Trigonal CsTl2InCl6 from first principles

CsTl2InCl6 was built from CsK2InCl6 (R3) by replacing K by Tl.

Our DFT code relaxed the cell in HSE06, with our DFT code's soft PAW datasets, plane waves to 420 eV, Gaussian smearing of 0.02 eV. A copy was also relaxed with r2SCAN (our DFT code), the machine-learned potential PET-OMat-S and PBEsol (our DFT code).

Computing times, on virtual CPUs of a shared AMD EPYC server
Method | k-points | One run
HSE06 (our DFT code) | 4×4×4 | 50 s on 4 CPUs
PBEsol (our DFT code) | 4×4×4 | 45 s on 1 CPU
r2SCAN (our DFT code) | 4×4×4 | 67 s on 1 CPU
B3PW91 (VASP) | 2×2×2 | not given
HSE06+BSE (VASP) | 4×4×4 | not given
PET-OMat-S | n/a | under 1 s on 1 CPU
One run is the wall time to compute the 10-atom cell from scratch, at fixed geometry with those k-points, plus any analysis of its bands, orbitals and charges, which differs between methods. Semilocal runs correct the energies, forces and stresses of B3PW91 (VASP) for a coarse k-mesh, and a single run's time leaves them out. The time of a method with +BSE in its name includes its semilocal bands and screening, but not the run whose gap it borrows.

Spin-orbit coupling is left out of the properties listed below, though the crystal holds Tl.

Trigonal, R3 (No. 146, hexagonal axes), with a = 7.909 Å, c = 20.155 Å
Cl 9b (0.0800, 0.3853, 0.1135), 9b (0.0786, 0.6657, 0.2601)
Tl 3a (0, 0, 0.2096), 3a (0, 0, 0.7188)
In 3a (0, 0, 0.5143)
Cs 3a (0, 0, 0.0024)

Cs has 6 Cl at 3.36 to 3.57 Å; Tl has 6 Cl at 3.17 to 3.39 Å; In has 6 Cl at 2.52 to 2.57 Å.

At 0 K, HSE06 finds no imaginary vibration at the zone centre.

Property | HSE06 | r2SCAN | PET-OMat-S | PBEsol
Band gap (eV) | 4.67 | 3.93 | n/a | 3.16
Formation energy (eV/atom) | −1.376 | −1.496 | −1.447 | −1.285
Volume per atom (Å³) | 36.39 | 35.30 | 36.90 | 34.28
Mean static permittivity | n/a | n/a | n/a | 9.3
Bulk modulus (GPa) | n/a | n/a | 14 | 16
Harmonic-mean electron mass (m_e) | n/a | 1.815 | n/a | 1.662
Harmonic-mean hole mass (m_e) | n/a | 2.63 | n/a | 2.00
Long-wavelength refractive index | n/a | n/a | n/a | 1.80
Shear modulus (GPa) | n/a | n/a | 4 | 4
Debye temperature from elasticity (K) | n/a | n/a | 99 | 95
Highest TO phonon at Γ (cm⁻¹) | 263 | 265 | 244 | 257

In HSE06 the gap is indirect. r2SCAN+rVV10+SOC in our DFT code has no result, as its relaxation didn't settle in 14 steps. Excitons were added by the Bethe-Salpeter equation (HSE06+BSE, in VASP), on PBEsol bands moved rigidly to the gap of HSE06. In tests, such excitons' binding energies lay up to 35% above those of published calculations. The ions are held still. In a polar crystal their screening weakens the real binding, at times severalfold if it is well under 1 eV. The equation's k-mesh and limited bands can put its refractive index 5% off, or 10% near the absorption edge. HSE06's gap is often 1 to 3 eV too narrow in a wide-gap crystal, and about 1 eV in a thin film, which puts the excitons too low by as much, and an index up to 15% too high. In HSE06+BSE, the lowest direct exciton's binding energy is 1.25 eV, the lowest bright exciton's energy is 3.66 eV and the mean refractive index at 589 nm is 1.98. The binding energy counts from the smallest direct gap, and that exciton is dark or weak.